Relaxed structures: ScNi5

Biaxial strain was applied to ScNi5 in the (10-10) plane. Positive strain is tensile. The atoms and the rest of the lattice relaxed, so that the only stress is the imposed one.

ScNi5 (P6/mmm), spin-polarized, relaxed in PBE (VASP):
{"group": "P6/mmm", "cell": {"a": 4.748, "c": 3.964}, "sites": [["Ni", "2c", "1/3", "2/3", 0], ["Ni", "3g", 0, 0.5, 0.5], ["Sc", "1a", 0, 0, 0]]}

ScNi5 (P6/mmm), -1.2% biaxial strain in the (10-10) plane, spin-polarized, relaxed in PBE (VASP):
{"group": "Cmmm", "cell": {"a": 4.691, "b": 8.306, "c": 3.916}, "sites": [["Ni", "2c", 0, 0.5, 0.5], ["Ni", "4f", 0.25, 0.25, 0.5], ["Ni", "4i", 0, 0.3336, 0], ["Sc", "2a", 0, 0, 0]]}

ScNi5 (P6/mmm), +1.2% biaxial strain in the (10-10) plane, spin-polarized, relaxed in PBE (VASP):
{"group": "Cmmm", "cell": {"a": 4.805, "b": 8.148, "c": 4.011}, "sites": [["Ni", "2c", 0, 0.5, 0.5], ["Ni", "4f", 0.25, 0.25, 0.5], ["Ni", "4i", 0, 0.3332, 0], ["Sc", "2a", 0, 0, 0]]}

ScNi5 (P6/mmm), +2.4% biaxial strain in the (10-10) plane, spin-polarized, relaxed in PBE (VASP):
{"group": "Cmmm", "cell": {"a": 4.862, "b": 8.077, "c": 4.059}, "sites": [["Ni", "2c", 0, 0.5, 0.5], ["Ni", "4f", 0.25, 0.25, 0.5], ["Ni", "4i", 0, 0.3332, 0], ["Sc", "2a", 0, 0, 0]]}

ScNi5 (P6/mmm), +2.4% biaxial strain in the (10-10) plane, other dimensions held, spin-polarized, relaxed in PBE (VASP):
{"group": "Cmmm", "cell": {"a": 4.862, "b": 8.224, "c": 4.059}, "sites": [["Ni", "2c", 0, 0.5, 0.5], ["Ni", "4f", 0.25, 0.25, 0.5], ["Ni", "4i", 0, 0.3332, 0], ["Sc", "2a", 0, 0, 0]]}
